Relaxed structures: ZrTiSi2

In ZrTiSi2, every Ti atom was replaced by Hf or Ta. Each began in the structure of ZrTiSi2, and the atoms and the lattice relaxed within its symmetry.

ZrTaSi2 (Pmmn), unstable to distortion according to a learned potential, relaxed in PBE (Quantum ESPRESSO):
{"group": "Pmmn", "origin": 2, "cell": {"a": 3.713, "b": 7.495, "c": 4.937}, "sites": [["Si", "4e", 0.25, 0.5063, 0.6936], ["Ta", "2a", 0.25, 0.25, 0.3058], ["Zr", "2b", 0.25, 0.75, 0.1857]]}

ZrHfSi2 (Pmmn), held on the lattice of ZrTiSi2, relaxed in PBE (Quantum ESPRESSO):
{"group": "Pmmn", "origin": 2, "cell": {"a": 3.698, "b": 7.516, "c": 4.808}, "sites": [["Hf", "2a", 0.25, 0.25, 0.2888], ["Si", "4e", 0.25, 0.5011, 0.7236], ["Zr", "2b", 0.25, 0.75, 0.2044]]}
